Hexagonal ScPd6Ge2 from first principles

ScPd6Ge2 was derived from ScPd6Sn2 (P-62m) by replacing Sn by Ge.

Method
r2SCAN: meta-GGA DFT (our DFT code), gave the structure
HSE06: hybrid DFT (our DFT code), relaxed for itself
PBEsol: plane-wave DFT (our DFT code), relaxed for itself
PET-MAD-S 1.6: machine-learned potential, relaxed for itself

Computing times, on virtual CPUs of a shared AMD EPYC server
Method | k-points | One run
r2SCAN (our DFT code) | 5×5×10 | 93 s on 1 CPU
PBEsol (our DFT code) | 5×5×10 | 38 s on 1 CPU
r2SCAN+rVV10 (our DFT code) | 5×5×10 | 40 s on 1 CPU
r2SCAN-L (VASP) | 5×5×10 | not given
HSE06 (our DFT code) | 5×5×10 | 2.5 min on 6 CPUs
PET-MAD-S 1.6 | n/a | under 1 s on 1 CPU
One run is the wall time to compute the 9-atom cell from scratch, at fixed geometry with those k-points, plus any analysis of its bands, orbitals and charges, which differs between methods.

HSE06 tends to make a metal's bands too wide and its moments too large, so a GGA is often nearer to measurement. The density of states is a broadened average over interpolated bands, and can be 20% or more from the value at the Fermi level itself.

Structure
The crystal is hexagonal (P-62m). Its primitive cell in extended XYZ format, in Å:
9
Lattice="7.2456 0 0 -3.6228 6.2749 0 0 0 3.0552" pbc="T T T"
Sc 0 0 0
Pd 2.649 0 0
Pd 2.298 3.981 0
Pd -1.324 2.294 0
Pd 5.03 0 1.528
Pd 1.108 1.919 1.528
Pd -2.515 4.356 1.528
Ge 0 4.183 1.528
Ge 3.623 2.092 1.528

Stability
At 0 K, PBEsol finds no imaginary vibration at the zone centre.

Properties
Formation energy (eV/atom): r2SCAN gives −0.569, HSE06 gives −0.754, PBEsol gives −0.598, PET-MAD-S 1.6 gives −0.553
Volume per atom (Å³): r2SCAN gives 15.43, HSE06 gives 15.41, PBEsol gives 15.07, PET-MAD-S 1.6 gives 15.45
Bulk modulus (GPa): r2SCAN gives 149, PBEsol gives 161, PET-MAD-S 1.6 gives 138
Density of states at E_F (states/eV per atom): r2SCAN gives 0.26, HSE06 gives 0.18, PBEsol gives 0.32
Shear modulus (GPa): r2SCAN gives 41, PBEsol gives 46, PET-MAD-S 1.6 gives 36
Debye temperature from elasticity (K): r2SCAN gives 275, PBEsol gives 288, PET-MAD-S 1.6 gives 256
Highest phonon at Γ (cm⁻¹): PBEsol gives 272, PET-MAD-S 1.6 gives 262

It has no band gap in r2SCAN. It has none in HSE06 either.